Relaxed structures: HfTiS3Se

In HfTiS3Se, one Hf atom in 4 (site 1 of 2) was replaced by V, Y or Zr. All runs used one cell of 24 atoms, in which the atoms and the lattice relaxed.

HfTiS3Se (P-1), relaxed in r2SCAN+D3(BJ):
{"group": "P-1", "cell": {"a": 3.558, "b": 6.163, "c": 12.318, "alpha": 104.46, "beta": 98.3, "gamma": 90.0}, "sites": [["Hf", "1a", 0, 0, 0], ["Hf", "1e", 0.5, 0.5, 0], ["S", "2i", 0.0622, 0.7286, 0.1243], ["S", "2i", 0.1928, 0.5278, 0.3855], ["S", "2i", 0.4377, 0.771, 0.8754], ["Se", "2i", 0.3136, 0.9814, 0.6272], ["Ti", "2i", 0.251, 0.2584, 0.5021]]}

HfTiS3Se (started in P-1), relaxed in rVV10 (doubtful: it relaxed to a cell whose proportions differ from the given one's by over 8%):
{"group": "C2/m", "cell": {"a": 24.431, "b": 3.595, "c": 6.231, "beta": 104.73}, "sites": [["Hf", "2a", 0, 0, 0], ["Hf", "2d", 0, 0.5, 0.5], ["S", "4i", 0.0629, 0, 0.7293], ["S", "4i", 0.063, 0.5, 0.2297], ["S", "4i", 0.192, 0, 0.527], ["Se", "4i", 0.1852, 0.5, 0.0176], ["Ti", "4i", 0.2481, 0.5, 0.7405]]}

V substituting for Hf (site 1 of 2) in HfTiS3Se (P-1), 1 in 4, spin-polarized, relaxed in r2SCAN+D3(BJ):
24
Lattice="-1.5169 3.5149 5.8927 1.5167 3.5156 -5.8932 -12.0986 1.7579 -0.0367" pbc="T T T"
S -0.358 3.515 -4.368
Ti -4.89 5.275 -4.39
S -3.832 3.513 -3.12
Hf 0.758 1.758 -2.947
S -6.743 5.27 -2.81
S -10.157 5.273 -1.634
Ti -5.682 3.518 -1.543
S -1.146 1.691 -1.304
S -1.146 5.34 -1.304
Se -4.454 1.754 -0.127
Se -4.457 5.276 -0.127
V 0 0 0
Hf 0 3.515 0
Se -7.642 3.512 0.09
Se -7.645 7.034 0.09
S -10.953 3.449 1.267
S -10.953 7.097 1.267
Ti -6.417 5.27 1.506
S -1.942 3.515 1.596
S -5.356 3.518 2.772
Hf -0.758 1.757 2.946
S -8.267 5.275 3.082
S -11.74 5.273 4.331
Ti -7.208 3.514 4.353

V substituting for Hf (site 1 of 2) in HfTiS3Se (P-1), 1 in 4, spin-polarized, relaxed in rVV10 (doubtful: it relaxed to a cell whose proportions differ from the given one's by over 8%):
24
Lattice="-1.5336 3.5508 5.9578 1.5338 3.5504 -5.9575 -12.1326 1.775 -0.011" pbc="T T T"
S -0.362 3.55 -4.419
Ti -4.88 5.331 -4.42
S -3.819 3.546 -3.139
Hf 0.767 1.775 -2.979
S -6.772 5.322 -2.828
Ti -5.7 3.553 -1.555
S -10.163 5.325 -1.623
S -1.164 1.703 -1.318
S -1.164 5.399 -1.318
Se -4.441 1.77 -0.111
Se -4.445 5.332 -0.112
V 0 0 0
Hf 0 3.551 0
Se -7.688 3.544 0.101
Se -7.691 7.106 0.1
S -10.968 3.478 1.307
S -10.968 7.174 1.307
Ti -6.432 5.323 1.544
S -1.969 3.551 1.612
S -5.361 3.554 2.817
Hf -0.767 1.775 2.979
S -8.313 5.33 3.128
Ti -7.252 3.545 4.409
S -11.77 5.326 4.408

Y substituting for Hf (site 1 of 2) in HfTiS3Se (P-1), 1 in 4, relaxed in r2SCAN+D3(BJ):
24
Lattice="-1.5784 3.6011 6.0445 1.576 3.6024 -6.0459 -11.9106 1.8048 0.1343" pbc="T T T"
Ti -4.785 5.405 -4.407
S -0.417 3.602 -4.302
S -3.749 3.606 -3.136
Hf 0.788 1.801 -3.023
S -6.593 5.405 -2.776
Ti -5.555 3.607 -1.512
S -9.969 5.407 -1.513
S -1.165 1.893 -1.438
S -1.166 5.31 -1.438
Se -4.407 1.804 -0.052
Se -4.407 5.403 -0.054
Y 0 0 0
Hf -0.001 3.602 -0.001
Se -7.506 3.605 0.187
Se -7.506 7.205 0.185
S -1.944 3.601 1.646
S -10.747 3.699 1.571
Ti -6.358 5.402 1.645
S -10.748 7.115 1.571
S -5.32 3.603 2.909
Hf -0.789 1.801 3.022
S -8.164 5.402 3.269
S -11.496 5.407 4.435
Ti -7.128 3.604 4.54

Y substituting for Hf (site 1 of 2) in HfTiS3Se (P-1), 1 in 4, relaxed in rVV10 (doubtful: it relaxed to a cell whose proportions differ from the given one's by over 8%):
24
Lattice="-1.5954 3.644 6.1153 1.5912 3.6423 -6.1154 -11.9579 1.8286 0.1557" pbc="T T T"
S -0.422 3.642 -4.354
Ti -4.797 5.475 -4.437
S -3.746 3.648 -3.164
Hf 0.796 1.821 -3.058
S -6.628 5.469 -2.796
S -1.179 1.912 -1.452
Ti -5.579 3.637 -1.524
S -1.181 5.374 -1.452
S -9.994 5.472 -1.51
Y 0 0 0
Se -4.402 1.829 -0.04
Hf -0.002 3.643 0
Se -4.403 5.47 -0.04
Se -7.559 3.645 0.195
Se -7.56 7.286 0.195
S -10.781 3.741 1.608
S -10.783 7.203 1.607
S -1.968 3.643 1.666
Ti -6.383 5.478 1.679
S -5.334 3.646 2.952
Hf -0.798 1.822 3.058
S -8.216 5.467 3.32
S -11.54 5.473 4.509
Ti -7.165 3.64 4.592

Zr substituting for Hf (site 1 of 2) in HfTiS3Se (P-1), 1 in 4, relaxed in r2SCAN+D3(BJ):
24
Lattice="-1.5549 3.5627 5.9729 1.5515 3.5631 -5.9741 -12.184 1.7871 0.0149" pbc="T T T"
S -0.395 3.562 -4.337
S -3.882 3.563 -3.142
Hf 0.776 1.782 -2.987
S -6.761 5.344 -2.808
Ti -5.705 3.615 -1.579
S -10.25 5.351 -1.609
S -1.166 1.795 -1.375
S -1.168 5.33 -1.376
Se -4.516 1.77 -0.096
Se -4.514 5.343 -0.118
Zr 0 0 0
Hf -0.002 3.563 -0.001
Se -7.673 3.57 0.132
Se -7.671 7.143 0.109
S -11.019 3.583 1.39
S -11.021 7.118 1.389
Ti -6.459 1.785 1.509
S -1.937 3.562 1.623
Ti -6.483 5.298 1.593
S -5.427 3.569 2.821
Hf -0.777 1.781 2.986
S -8.305 5.349 3.156
S -11.793 5.351 4.351
Ti -7.28 3.564 4.479

Zr substituting for Hf (site 1 of 2) in HfTiS3Se (P-1), 1 in 4, relaxed in rVV10 (doubtful: it relaxed to a cell whose proportions differ from the given one's by over 8%):
24
Lattice="-1.5729 3.6088 6.0405 1.5677 3.5992 -6.0361 -12.2123 1.8109 0.0442" pbc="T T T"
S -0.402 3.601 -4.384
S -3.865 3.596 -3.156
Hf 0.784 1.8 -3.018
S -6.79 5.408 -2.818
Ti -5.727 3.637 -1.617
S -10.255 5.413 -1.594
Ti -5.758 7.158 -1.466
S -1.182 1.813 -1.388
S -1.185 5.393 -1.386
Se -4.499 1.8 -0.078
Se -4.498 5.415 -0.104
Zr 0 0 0
Hf -0.003 3.604 0.002
Se -7.718 7.219 0.126
Se -7.719 3.604 0.152
S -11.032 3.626 1.435
S -11.036 7.206 1.437
Ti -6.46 1.861 1.515
S -1.962 3.605 1.643
Ti -6.49 5.382 1.666
S -5.428 3.611 2.866
Hf -0.786 1.804 3.02
S -8.353 5.423 3.204
S -11.816 5.418 4.433
